Relaxed structures: Ca8BiSbTe4Br2

In Ca8BiSbTe4Br2, every Sb atom was replaced by P or As. Each began in the structure of Ca8BiSbTe4Br2, and the atoms and the lattice relaxed within its symmetry.

Ca8BiSbTe4Br2 (C222), relaxed in HSE06 (VASP):
{"group": "C222", "cell": {"a": 9.013, "b": 12.658, "c": 9.029}, "sites": [["Bi", "2d", 0, 0, 0.5], ["Br", "4k", 0.25, 0.25, 0.2486], ["Ca", "4g", 0, 0.2431, 0], ["Ca", "4h", 0, 0.2462, 0.5], ["Ca", "8l", 0.2411, 0.0031, 0.7523], ["Sb", "2a", 0, 0, 0], ["Te", "2b", 0, 0.5, 0], ["Te", "2c", 0, 0.5, 0.5], ["Te", "4k", 0.25, 0.25, 0.7504]]}

Ca8BiPTe4Br2 (C222), relaxed in PBEsol (VASP):
{"group": "C222", "cell": {"a": 8.782, "b": 12.335, "c": 8.788}, "sites": [["Bi", "2d", 0, 0, 0.5], ["Br", "4k", 0.25, 0.25, 0.2447], ["Ca", "4g", 0, 0.2296, 0], ["Ca", "4h", 0, 0.2502, 0.5], ["Ca", "8l", 0.2337, 0.0011, 0.7644], ["P", "2a", 0, 0, 0], ["Te", "2b", 0, 0.5, 0], ["Te", "2c", 0, 0.5, 0.5], ["Te", "4k", 0.25, 0.25, 0.7526]]}

Ca8BiPTe4Br2 (C222), relaxed in r2SCAN (VASP):
{"group": "C222", "cell": {"a": 8.902, "b": 12.5, "c": 8.902}, "sites": [["Bi", "2d", 0, 0, 0.5], ["Br", "4k", 0.25, 0.25, 0.2442], ["Ca", "4g", 0, 0.2291, 0], ["Ca", "4h", 0, 0.2498, 0.5], ["Ca", "8l", 0.2331, 0.0018, 0.764], ["P", "2a", 0, 0, 0], ["Te", "2b", 0, 0.5, 0], ["Te", "2c", 0, 0.5, 0.5], ["Te", "4k", 0.25, 0.25, 0.7529]]}

Ca8BiAsTe4Br2 (C222), relaxed in PBEsol (VASP):
{"group": "C222", "cell": {"a": 8.81, "b": 12.37, "c": 8.819}, "sites": [["As", "2a", 0, 0, 0], ["Bi", "2d", 0, 0, 0.5], ["Br", "4k", 0.25, 0.25, 0.2457], ["Ca", "4g", 0, 0.2338, 0], ["Ca", "4h", 0, 0.2493, 0.5], ["Ca", "8l", 0.2362, 0.0013, 0.761], ["Te", "2b", 0, 0.5, 0], ["Te", "2c", 0, 0.5, 0.5], ["Te", "4k", 0.25, 0.25, 0.7519]]}

Ca8BiAsTe4Br2 (C222), relaxed in r2SCAN (VASP):
{"group": "C222", "cell": {"a": 8.93, "b": 12.535, "c": 8.933}, "sites": [["As", "2a", 0, 0, 0], ["Bi", "2d", 0, 0, 0.5], ["Br", "4k", 0.25, 0.25, 0.2453], ["Ca", "4g", 0, 0.2331, 0], ["Ca", "4h", 0, 0.2488, 0.5], ["Ca", "8l", 0.2353, 0.002, 0.7609], ["Te", "2b", 0, 0.5, 0], ["Te", "2c", 0, 0.5, 0.5], ["Te", "4k", 0.25, 0.25, 0.7522]]}
